Relaxed structures: Sc3ZrGe2C2

In Sc3ZrGe2C2, one Zr atom in 4 was replaced by Ti or Hf. All runs used one cell of 32 atoms, in which the atoms and the lattice relaxed.

Sc3ZrGe2C2 (P3m1), relaxed in r2SCAN (our DFT code):
{"group": "P3m1", "cell": {"a": 3.332, "c": 13.82}, "sites": [["C", "1c", "2/3", "1/3", 0.4113], ["C", "1c", "2/3", "1/3", 0.9072], ["Ge", "1a", 0, 0, 0.6606], ["Ge", "1b", "1/3", "2/3", 0.16], ["Sc", "1a", 0, 0, 0.0005], ["Sc", "1a", 0, 0, 0.3221], ["Sc", "1b", "1/3", "2/3", 0.5], ["Zr", "1b", "1/3", "2/3", 0.8182]]}

Sc3ZrGe2C2 (P3m1), relaxed in PBEsol (our DFT code):
{"group": "P3m1", "cell": {"a": 3.292, "c": 13.798}, "sites": [["C", "1a", 0, 0, 0.0923], ["C", "1a", 0, 0, 0.5888], ["Ge", "1b", "1/3", "2/3", 0.3395], ["Ge", "1c", "2/3", "1/3", 0.84], ["Sc", "1b", "1/3", "2/3", 0.0001], ["Sc", "1b", "1/3", "2/3", 0.6778], ["Sc", "1c", "2/3", "1/3", 0.5004], ["Zr", "1c", "2/3", "1/3", 0.1814]]}

Sc3ZrGe2C2 (P3m1), relaxed in SG4 (VASP):
{"group": "P3m1", "cell": {"a": 3.289, "c": 13.822}, "sites": [["C", "1a", 0, 0, 0.4112], ["C", "1a", 0, 0, 0.9075], ["Ge", "1b", "1/3", "2/3", 0.6606], ["Ge", "1c", "2/3", "1/3", 0.16], ["Sc", "1b", "1/3", "2/3", 0.3221], ["Sc", "1b", "1/3", "2/3", 0], ["Sc", "1c", "2/3", "1/3", 0.4997], ["Zr", "1c", "2/3", "1/3", 0.8187]]}

Sc3ZrGe2C2 (P3m1), relaxed in HSE06 (our DFT code):
{"group": "P3m1", "cell": {"a": 3.318, "c": 13.858}, "sites": [["C", "1b", "1/3", "2/3", 0.0928], ["C", "1b", "1/3", "2/3", 0.5886], ["Ge", "1a", 0, 0, 0.3388], ["Ge", "1c", "2/3", "1/3", 0.8402], ["Sc", "1a", 0, 0, 0.0008], ["Sc", "1a", 0, 0, 0.6771], ["Sc", "1c", "2/3", "1/3", 0.5005], ["Zr", "1c", "2/3", "1/3", 0.1814]]}

Ti substituting for Zr in Sc3ZrGe2C2 (P3m1), 1 in 4, relaxed in r2SCAN (our DFT code):
{"group": "P3m1", "cell": {"a": 6.63, "c": 13.763}, "sites": [["C", "1c", "2/3", "1/3", 0.4134], ["C", "1c", "2/3", "1/3", 0.9057], ["C", "3d", 0.163, 0.3261, 0.9046], ["C", "3d", 0.167, 0.334, 0.4116], ["Ge", "1a", 0, 0, 0.16], ["Ge", "1b", "1/3", "2/3", 0.6599], ["Ge", "3d", 0.0311, 0.5155, 0.1589], ["Ge", "3d", 0.2896, 0.1448, 0.6643], ["Sc", "1a", 0, 0, 0.496], ["Sc", "1b", "1/3", "2/3", 0.3254], ["Sc", "1b", "1/3", "2/3", 0.9937], ["Sc", "3d", 0.0002, 0.5001, 0.5027], ["Sc", "3d", 0.3332, 0.1666, 0.0005], ["Sc", "3d", 0.3343, 0.1671, 0.3209], ["Ti", "1a", 0, 0, 0.8286], ["Zr", "3d", 0.5011, 0.0022, 0.8152]]}

Ti substituting for Zr in Sc3ZrGe2C2 (P3m1), 1 in 4, relaxed in PBEsol (our DFT code):
{"group": "P3m1", "cell": {"a": 6.55, "c": 13.745}, "sites": [["C", "1c", "2/3", "1/3", 0.4137], ["C", "1c", "2/3", "1/3", 0.906], ["C", "3d", 0.1631, 0.3263, 0.9048], ["C", "3d", 0.1671, 0.3342, 0.4115], ["Ge", "1a", 0, 0, 0.1599], ["Ge", "1b", "1/3", "2/3", 0.6599], ["Ge", "3d", 0.0208, 0.5104, 0.159], ["Ge", "3d", 0.2939, 0.147, 0.6642], ["Sc", "1a", 0, 0, 0.4963], ["Sc", "1b", "1/3", "2/3", 0.3245], ["Sc", "1b", "1/3", "2/3", 0.9944], ["Sc", "3d", 0.0003, 0.5001, 0.5023], ["Sc", "3d", 0.3333, 0.1667, 0.9996], ["Sc", "3d", 0.3345, 0.1672, 0.3216], ["Ti", "1a", 0, 0, 0.8283], ["Zr", "3d", 0.5009, 0.0017, 0.8158]]}

Ti substituting for Zr in Sc3ZrGe2C2 (P3m1), 1 in 4, relaxed in SG4 (VASP):
{"group": "P3m1", "cell": {"a": 6.546, "c": 13.767}, "sites": [["C", "1c", "2/3", "1/3", 0.4137], ["C", "1c", "2/3", "1/3", 0.9057], ["C", "3d", 0.1632, 0.3264, 0.9047], ["C", "3d", 0.1671, 0.3343, 0.4115], ["Ge", "1a", 0, 0, 0.1598], ["Ge", "1b", "1/3", "2/3", 0.6601], ["Ge", "3d", 0.0191, 0.5096, 0.159], ["Ge", "3d", 0.2941, 0.147, 0.6643], ["Sc", "1a", 0, 0, 0.4963], ["Sc", "1b", "1/3", "2/3", 0.3243], ["Sc", "1b", "1/3", "2/3", 0.9947], ["Sc", "3d", 0.0003, 0.5001, 0.5024], ["Sc", "3d", 0.3333, 0.1667, 0.9995], ["Sc", "3d", 0.3345, 0.1672, 0.3216], ["Ti", "1a", 0, 0, 0.8282], ["Zr", "3d", 0.5008, 0.0017, 0.8158]]}

Ti substituting for Zr in Sc3ZrGe2C2 (P3m1), 1 in 4, relaxed in HSE06 (our DFT code):
{"group": "P3m1", "cell": {"a": 6.604, "c": 13.793}, "sites": [["C", "1c", "2/3", "1/3", 0.4137], ["C", "1c", "2/3", "1/3", 0.9057], ["C", "3d", 0.1628, 0.3255, 0.9044], ["C", "3d", 0.167, 0.3339, 0.4117], ["Ge", "1a", 0, 0, 0.1598], ["Ge", "1b", "1/3", "2/3", 0.6605], ["Ge", "3d", 0.0278, 0.5139, 0.1588], ["Ge", "3d", 0.2929, 0.1464, 0.6648], ["Sc", "1a", 0, 0, 0.4963], ["Sc", "1b", "1/3", "2/3", 0.3254], ["Sc", "1b", "1/3", "2/3", 0.993], ["Sc", "3d", 0.0004, 0.5002, 0.5022], ["Sc", "3d", 0.3332, 0.1666, 0.9993], ["Sc", "3d", 0.3341, 0.1671, 0.3219], ["Ti", "1a", 0, 0, 0.8284], ["Zr", "3d", 0.5012, 0.0024, 0.8157]]}

Hf substituting for Zr in Sc3ZrGe2C2 (P3m1), 1 in 4, relaxed in r2SCAN (our DFT code):
{"group": "P3m1", "cell": {"a": 6.657, "c": 13.808}, "sites": [["C", "1c", "2/3", "1/3", 0.4122], ["C", "1c", "2/3", "1/3", 0.9066], ["C", "3d", 0.166, 0.3319, 0.9067], ["C", "3d", 0.1669, 0.3338, 0.411], ["Ge", "1a", 0, 0, 0.1601], ["Ge", "1b", "1/3", "2/3", 0.6601], ["Ge", "3d", 0.0086, 0.5043, 0.1598], ["Ge", "3d", 0.3158, 0.1579, 0.6613], ["Hf", "1a", 0, 0, 0.8219], ["Sc", "1a", 0, 0, 0.498], ["Sc", "1b", "1/3", "2/3", 0.3228], ["Sc", "1b", "1/3", "2/3", 0.9988], ["Sc", "3d", 0.0001, 0.5, 0.5008], ["Sc", "3d", 0.3338, 0.1669, 0.3217], ["Sc", "3d", 0.3341, 0.1671, 0.001], ["Zr", "3d", 0.5004, 0.0007, 0.8173]]}

Hf substituting for Zr in Sc3ZrGe2C2 (P3m1), 1 in 4, relaxed in PBEsol (our DFT code):
{"group": "P3m1", "cell": {"a": 6.577, "c": 13.787}, "sites": [["C", "1c", "2/3", "1/3", 0.412], ["C", "1c", "2/3", "1/3", 0.9072], ["C", "3d", 0.1661, 0.3321, 0.9071], ["C", "3d", 0.1668, 0.3337, 0.4111], ["Ge", "1a", 0, 0, 0.1601], ["Ge", "1b", "1/3", "2/3", 0.6602], ["Ge", "3d", 0.0068, 0.5034, 0.1599], ["Ge", "3d", 0.3191, 0.1595, 0.6611], ["Hf", "1a", 0, 0, 0.8216], ["Sc", "1a", 0, 0, 0.4981], ["Sc", "1b", "1/3", "2/3", 0.3229], ["Sc", "1b", "1/3", "2/3", 0.9984], ["Sc", "3d", 0.0001, 0.5, 0.5004], ["Sc", "3d", 0.3338, 0.1669, 0.322], ["Sc", "3d", 0.334, 0.167, 0.0002], ["Zr", "3d", 0.5003, 0.0006, 0.8178]]}

Hf substituting for Zr in Sc3ZrGe2C2 (P3m1), 1 in 4, relaxed in SG4 (VASP):
{"group": "P3m1", "cell": {"a": 6.573, "c": 13.809}, "sites": [["C", "1c", "2/3", "1/3", 0.4119], ["C", "1c", "2/3", "1/3", 0.907], ["C", "3d", 0.166, 0.3321, 0.9069], ["C", "3d", 0.1668, 0.3336, 0.4112], ["Ge", "1a", 0, 0, 0.16], ["Ge", "1b", "1/3", "2/3", 0.6603], ["Ge", "3d", 0.0088, 0.5044, 0.1598], ["Ge", "3d", 0.3193, 0.1596, 0.6612], ["Hf", "1a", 0, 0, 0.8216], ["Sc", "1a", 0, 0, 0.4982], ["Sc", "1b", "1/3", "2/3", 0.3231], ["Sc", "1b", "1/3", "2/3", 0.9982], ["Sc", "3d", 0.3338, 0.1669, 0.3218], ["Sc", "3d", 0.3339, 0.167, 0.0003], ["Sc", "3d", 0.5, 0, 0.5006], ["Zr", "3d", 0.5003, 0.0006, 0.8179]]}

Hf substituting for Zr in Sc3ZrGe2C2 (P3m1), 1 in 4, relaxed in HSE06 (our DFT code):
{"group": "P3m1", "cell": {"a": 6.633, "c": 13.843}, "sites": [["C", "1c", "2/3", "1/3", 0.412], ["C", "1c", "2/3", "1/3", 0.9069], ["C", "3d", 0.1661, 0.3323, 0.9066], ["C", "3d", 0.1667, 0.3335, 0.4115], ["Ge", "1a", 0, 0, 0.1599], ["Ge", "1b", "1/3", "2/3", 0.6609], ["Ge", "3d", 0.009, 0.5045, 0.1596], ["Ge", "3d", 0.3219, 0.161, 0.6617], ["Hf", "1a", 0, 0, 0.8209], ["Sc", "1a", 0, 0, 0.4984], ["Sc", "1b", "1/3", "2/3", 0.3237], ["Sc", "1b", "1/3", "2/3", 0.9976], ["Sc", "3d", 0.0001, 0.5, 0.5003], ["Sc", "3d", 0.3336, 0.1668, 0.3226], ["Sc", "3d", 0.3339, 0.167, 0.9995], ["Zr", "3d", 0.5003, 0.0006, 0.8178]]}
